Relaxed structures: HfTi2

Films of HfTi2 were cut with (010), (100) or (110) faces. Each has the bulk's composition, and bare surfaces. Indices refer to the conventional cell of the ordered crystal (C2/m). On the hexagonal axes of the simpler crystal in which Ti and Hf aren't told apart, (010) is of the type {11-20}, (100) is of the type {10-12} and (110) is of the type {21-31}. The in-plane lattice was held at the bulk's, and all atoms relaxed.

The (010) surface of HfTi2 (C2/m), 9.2 Å film, relaxed in PBE:
36
Lattice="7.0695 0 0 -2.6157 10.6183 0 0 0 20.6531" pbc="T T F"
Hf 3.847 5.19 6.6
Hf 0.607 5.428 6.6
Ti -0.115 1.808 6.656
Ti 3.9 2.152 6.703
Ti 0.554 8.467 6.703
Ti 4.569 8.81 6.656
Hf 2.02 0.269 7.949
Hf 2.434 10.349 7.949
Ti 1.716 3.214 8.142
Ti 5.939 3.852 8.132
Ti -1.486 6.767 8.132
Ti 2.738 7.404 8.142
Ti -0.169 1.55 9.516
Ti 3.984 2.051 9.522
Ti 0.47 8.567 9.522
Ti 4.623 9.068 9.516
Hf 3.73 5.021 9.629
Hf 0.724 5.597 9.629
Hf 2.032 0.288 11.024
Hf 2.422 10.33 11.024
Ti 1.778 3.258 11.131
Ti 5.931 3.759 11.137
Ti -1.477 6.86 11.137
Ti 2.676 7.36 11.131
Ti -0.178 1.458 12.521
Ti 4.046 2.095 12.511
Ti 0.408 8.523 12.511
Ti 4.632 9.161 12.521
Hf 3.742 5.04 12.705
Hf 0.712 5.579 12.705
Ti 1.862 3.157 13.95
Ti 2.592 7.461 13.95
Ti 5.877 3.501 13.997
Ti -1.423 7.118 13.997
Hf 1.915 0.119 14.053
Hf 2.539 10.499 14.053

The (110) surface of HfTi2 (C2/m), 8.8 Å film, relaxed in PBE:
18
Lattice="7.0695 0 0 -1.3079 5.5254 0 0 0 20.9694" pbc="T T F"
Ti 5.82 4.164 6.772
Ti 1.778 4.056 6.912
Hf 1.848 1.047 7.413
Hf 5.018 0.648 7.617
Ti 3.996 3.338 8.522
Ti -0.18 2.723 8.719
Ti -1.156 5.253 9.37
Ti 1.8 4.87 9.534
Hf 2.017 1.959 10.364
Hf 5.053 1.433 10.606
Ti 3.962 4.048 11.435
Ti -0.152 3.664 11.599
Ti 0.18 0.67 12.251
Ti 3.074 0.054 12.447
Hf 2.052 2.744 13.353
Hf 5.222 2.346 13.556
Ti 3.984 4.862 14.057
Ti -0.058 4.753 14.197
